Crystal record: SrCaBr4 (Cmmm)

This crystal was built from SrCaCl4 (Cmmm) by replacing Cl by Br.

Our DFT code relaxed the cell in r2SCAN, with our DFT code's soft PAW datasets, plane waves to 500 eV, Gaussian smearing of 0.02 eV. That geometry also served for G0W0@r2SCAN (VASP). A copy was also relaxed with PBEsol (our DFT code).

Computing times, on virtual CPUs of a shared AMD EPYC server
Method | k-points | One run
r2SCAN (our DFT code) | 4×4×6 | 20 s on 1 CPU
PBEsol (our DFT code) | 4×4×6 | 13 s on 1 CPU
TASK (GPAW) | 4×4×6 | not given
r2SCAN+SOC (our DFT code) | 4×4×6 | 37 s on 1 CPU
ωB97X (VASP) | 2×2×3 | not given
HSE06 (Quantum ESPRESSO) | 2×2×3 | not given
G0W0@r2SCAN (VASP) | 2×2×3 | not given
evGW@r2SCAN (VASP) | 2×2×3 | not given
G0W0+BSE (VASP) | 4×4×5 | not given
One run is the wall time to compute the 6-atom cell from scratch, at fixed geometry with those k-points, plus any analysis of its bands, orbitals and charges, which differs between methods. The time of a method with +BSE in its name includes its semilocal bands and screening, but not the run whose gap it borrows.

The G0W0@r2SCAN gap is rough, as its basis and k-mesh aren't fully converged. The formation energy's elemental references include the Br2 molecule.

data_SrCaBr4
_symmetry_space_group_name_H-M 'Cmmm'
_symmetry_Int_Tables_number 65
_cell_length_a 9.849
_cell_length_b 9.863
_cell_length_c 4.503
_cell_angle_alpha 90
_cell_angle_beta 90
_cell_angle_gamma 90
loop_
_atom_site_label
_atom_site_fract_x
_atom_site_fract_y
_atom_site_fract_z
Br1 0.206 0 0.5
Br2 0 0.3101 0
Ca1 0 0.5 0.5
Sr1 0 0 0

At 0 K, r2SCAN finds a vibration that is very soft or unstable.

Property | r2SCAN | G0W0@r2SCAN | PBEsol
Band gap (eV) | 5.07 | 7.36 | 4.35
Formation energy (eV/atom) | −2.465 | n/a | −2.211
Volume per atom (Å³) | 36.45 | n/a | 35.32
Mean static permittivity | 6.8 | n/a | 7.7
Harmonic-mean electron mass (m_e) | 0.468 | n/a | 0.387
Harmonic-mean hole mass (m_e) | 1.88 | n/a | 1.80

In r2SCAN the gap is direct; the valence edge is mainly Br p. evGW@r2SCAN tends to overestimate gaps. The self-consistent evGW@r2SCAN in the program VASP gives a band gap of 8.12 eV. ωB97X typically makes a semiconductor's gap 4.2 eV too wide. The hybrid ωB97X in the program VASP disagrees on the band gap, giving 9.95 eV. Excitons were added by the Bethe-Salpeter equation (G0W0+BSE, in VASP), on PBEsol bands moved rigidly to the gap of G0W0@r2SCAN. In tests, such excitons' binding energies lay up to 35% above those of published calculations. The ions are held still. In a polar crystal their screening weakens the real binding, at times severalfold if it is well under 1 eV. The equation's k-mesh and limited bands can put its refractive index 5% off, or 10% near the absorption edge. Too narrow a borrowed gap puts the excitons too low by as much, and an index too high. In G0W0+BSE, the lowest direct exciton's binding energy is 0.78 eV and the mean refractive index at 589 nm is 1.77. The binding energy counts from the smallest direct gap, and that exciton is dark or weak. The cohesive energies that follow leave out zero-point motion and spin-orbit coupling. Auxiliary-field quantum Monte Carlo (AFQMC, in our DFT code with VASP) gives a cohesive energy of 3.91 ± 0.09 eV/atom at the r2SCAN geometry, while PBEsol gives 3.79, r2SCAN gives 3.87, Hartree-Fock gives 3.05 and the RPA on Hartree-Fock's orbitals gives 3.74.